Relaxed structures: PdIn

The crystal structure of PdIn was changed from P213 to CsCl type, P6/mmm or CuPt type. The composition was held, and the atoms and the lattice relaxed within each structure's symmetry.

PdIn (P213), relaxed in vdW-DF3-opt2 (Quantum ESPRESSO):
{"group": "P2_13", "cell": {"a": 5.232}, "sites": [["In", "4a", 0.0923, 0.5923, 0.9077], ["Pd", "4a", 0.1035, 0.1035, 0.1035]]}

PdIn (P213), relaxed in LDA (Quantum ESPRESSO):
{"group": "P2_13", "cell": {"a": 5.135}, "sites": [["In", "4a", 0.0926, 0.5926, 0.9074], ["Pd", "4a", 0.1033, 0.1033, 0.1033]]}

PdIn (P213), relaxed in r2SCAN+SOC (our DFT code):
{"group": "P2_13", "cell": {"a": 5.227}, "sites": [["In", "4a", 0.0924, 0.5924, 0.9076], ["Pd", "4a", 0.1036, 0.1036, 0.1036]]}

PdIn (P213), relaxed in HSE06 (our DFT code):
{"group": "P2_13", "cell": {"a": 5.231}, "sites": [["In", "4a", 0.092, 0.592, 0.908], ["Pd", "4a", 0.1041, 0.1041, 0.1041]]}

PdIn (P6/mmm), relaxed in LDA (Quantum ESPRESSO):
{"group": "P6/mmm", "cell": {"a": 5.509, "c": 4.405}, "sites": [["In", "1a", 0, 0, 0], ["In", "2d", "1/3", "2/3", 0.5], ["Pd", "3f", 0, 0.5, 0]]}

PdIn (R-3m), relaxed in r2SCAN (our DFT code):
{"group": "R-3m", "cell": {"a": 3.151, "c": 12.692}, "sites": [["In", "3a", 0, 0, 0], ["Pd", "3b", 0, 0, 0.5]]}

PdIn (R-3m), relaxed in vdW-DF3-opt2 (Quantum ESPRESSO):
{"group": "R-3m", "cell": {"a": 3.152, "c": 12.696}, "sites": [["In", "3a", 0, 0, 0], ["Pd", "3b", 0, 0, 0.5]]}

PdIn (R-3m), relaxed in LDA (Quantum ESPRESSO):
{"group": "R-3m", "cell": {"a": 3.082, "c": 12.511}, "sites": [["In", "3a", 0, 0, 0], ["Pd", "3b", 0, 0, 0.5]]}

PdIn (R-3m), relaxed in r2SCAN+SOC (our DFT code):
{"group": "R-3m", "cell": {"a": 3.148, "c": 12.701}, "sites": [["In", "3a", 0, 0, 0], ["Pd", "3b", 0, 0, 0.5]]}

PdIn (R-3m), relaxed in HSE06 (our DFT code):
{"group": "R-3m", "cell": {"a": 3.164, "c": 12.639}, "sites": [["In", "3a", 0, 0, 0], ["Pd", "3b", 0, 0, 0.5]]}
